Relaxed structures: Sc3AlN4

In Sc3AlN4, one Sc atom in 12 (site 2 of 2) was replaced by Ti, In or Pb. All runs used one cell of 32 atoms, in which the atoms and the lattice relaxed.

Sc3AlN4 (Pmmm), relaxed in r2SCAN:
{"group": "Pmmm", "cell": {"a": 3.101, "b": 4.442, "c": 6.199}, "sites": [["Al", "1c", 0, 0, 0.5], ["N", "1e", 0, 0.5, 0], ["N", "1g", 0, 0.5, 0.5], ["N", "2s", 0.5, 0, 0.2662], ["Sc", "1a", 0, 0, 0], ["Sc", "2t", 0.5, 0.5, 0.2558]]}

Ti substituting for Sc (site 2 of 2) in Sc3AlN4 (Pmmm), 1 in 12, relaxed in r2SCAN:
{"group": "Fmm2", "cell": {"a": 8.852, "b": 12.328, "c": 12.333}, "sites": [["Al", "16e", 0.2495, 0.125, 0.6251], ["N", "8b", 0.25, 0.25, 0.009], ["N", "8b", 0.25, 0.25, 0.2411], ["N", "8c", 0, 0.121, 0.121], ["N", "8c", 0, 0.1213, 0.8789], ["N", "8c", 0, 0.125, 0.625], ["N", "8c", 0, 0.1252, 0.3748], ["N", "8d", 0.2433, 0, 0.0091], ["N", "8d", 0.2498, 0, 0.741], ["Sc", "4a", 0, 0, 0.2467], ["Sc", "4a", 0, 0, 0.5025], ["Sc", "4a", 0, 0, 0.7478], ["Sc", "8c", 0, 0.2494, 0.0024], ["Sc", "8c", 0, 0.2496, 0.2472], ["Sc", "16e", 0.2499, 0.1248, 0.8754], ["Ti", "4a", 0, 0, 0.0022]]}

Ti substituting for Sc (site 2 of 2) in Sc3AlN4 (Pmmm), 1 in 12, relaxed in PBEsol:
{"group": "Fmm2", "cell": {"a": 8.803, "b": 12.274, "c": 12.263}, "sites": [["Al", "16e", 0.2495, 0.1251, 0.6248], ["N", "8b", 0.25, 0.25, 0.0082], ["N", "8b", 0.25, 0.25, 0.2416], ["N", "8c", 0, 0.1211, 0.1289], ["N", "8c", 0, 0.1213, 0.3712], ["N", "8c", 0, 0.125, 0.625], ["N", "8c", 0, 0.1251, 0.8752], ["N", "8d", 0.2431, 0, 0.2416], ["N", "8d", 0.2499, 0, 0.5084], ["Sc", "4a", 0, 0, 0.0032], ["Sc", "4a", 0, 0, 0.5019], ["Sc", "4a", 0, 0, 0.7477], ["Sc", "8c", 0, 0.2493, 0.2478], ["Sc", "8c", 0, 0.2496, 0.0025], ["Sc", "16e", 0.25, 0.1248, 0.3746], ["Ti", "4a", 0, 0, 0.2484]]}

In substituting for Sc (site 2 of 2) in Sc3AlN4 (Pmmm), 1 in 12, relaxed in r2SCAN:
{"group": "Fmm2", "cell": {"a": 8.902, "b": 12.44, "c": 12.433}, "sites": [["Al", "16e", 0.2462, 0.1258, 0.6242], ["In", "4a", 0, 0, 0.2486], ["N", "8b", 0.25, 0.25, 0.0079], ["N", "8b", 0.25, 0.25, 0.242], ["N", "8c", 0, 0.1248, 0.8751], ["N", "8c", 0, 0.1251, 0.6253], ["N", "8c", 0, 0.1275, 0.123], ["N", "8c", 0, 0.1283, 0.3788], ["N", "8d", 0.2455, 0, 0.7398], ["N", "8d", 0.2494, 0, 0.5071], ["Sc", "4a", 0, 0, 0.0046], ["Sc", "4a", 0, 0, 0.5035], ["Sc", "4a", 0, 0, 0.748], ["Sc", "8c", 0, 0.2494, 0.0029], ["Sc", "8c", 0, 0.2495, 0.2471], ["Sc", "16e", 0.2496, 0.1251, 0.8752]]}

In substituting for Sc (site 2 of 2) in Sc3AlN4 (Pmmm), 1 in 12, relaxed in PBEsol:
{"group": "Fmm2", "cell": {"a": 8.855, "b": 12.393, "c": 12.37}, "sites": [["Al", "16e", 0.246, 0.1259, 0.6241], ["In", "4a", 0, 0, 0.249], ["N", "8b", 0.25, 0.25, 0.0071], ["N", "8b", 0.25, 0.25, 0.2427], ["N", "8c", 0, 0.1247, 0.8751], ["N", "8c", 0, 0.125, 0.6254], ["N", "8c", 0, 0.1278, 0.1228], ["N", "8c", 0, 0.1288, 0.3794], ["N", "8d", 0.245, 0, 0.7402], ["N", "8d", 0.2494, 0, 0.5062], ["Sc", "4a", 0, 0, 0.0043], ["Sc", "4a", 0, 0, 0.5033], ["Sc", "4a", 0, 0, 0.7482], ["Sc", "8c", 0, 0.2494, 0.0026], ["Sc", "8c", 0, 0.2496, 0.2474], ["Sc", "16e", 0.2496, 0.1252, 0.8752]]}

Pb substituting for Sc (site 2 of 2) in Sc3AlN4 (Pmmm), 1 in 12, relaxed in r2SCAN:
{"group": "Fmm2", "cell": {"a": 8.927, "b": 12.455, "c": 12.473}, "sites": [["Al", "16e", 0.2427, 0.1271, 0.6267], ["N", "8b", 0.25, 0.25, 0.0093], ["N", "8b", 0.25, 0.25, 0.2412], ["N", "8c", 0, 0.1248, 0.3747], ["N", "8c", 0, 0.1252, 0.6246], ["N", "8c", 0, 0.1276, 0.1271], ["N", "8c", 0, 0.1282, 0.8711], ["N", "8d", 0.2452, 0, 0.5116], ["N", "8d", 0.2492, 0, 0.7417], ["Pb", "4a", 0, 0, 0.0023], ["Sc", "4a", 0, 0, 0.2483], ["Sc", "4a", 0, 0, 0.5013], ["Sc", "4a", 0, 0, 0.7459], ["Sc", "8c", 0, 0.2489, 0.5022], ["Sc", "8c", 0, 0.2491, 0.2473], ["Sc", "16e", 0.2481, 0.126, 0.3735]]}

Pb substituting for Sc (site 2 of 2) in Sc3AlN4 (Pmmm), 1 in 12, relaxed in PBEsol:
{"group": "Fmm2", "cell": {"a": 8.877, "b": 12.41, "c": 12.409}, "sites": [["Al", "16e", 0.2429, 0.1271, 0.6233], ["N", "8b", 0.25, 0.25, 0.0079], ["N", "8b", 0.25, 0.25, 0.2414], ["N", "8c", 0, 0.1247, 0.8753], ["N", "8c", 0, 0.1251, 0.6255], ["N", "8c", 0, 0.128, 0.1226], ["N", "8c", 0, 0.1288, 0.3795], ["N", "8d", 0.2448, 0, 0.7386], ["N", "8d", 0.2493, 0, 0.5074], ["Pb", "4a", 0, 0, 0.2481], ["Sc", "4a", 0, 0, 0.0014], ["Sc", "4a", 0, 0, 0.504], ["Sc", "4a", 0, 0, 0.7489], ["Sc", "8c", 0, 0.2487, 0.7481], ["Sc", "8c", 0, 0.2492, 0.0025], ["Sc", "16e", 0.2482, 0.1261, 0.8766]]}
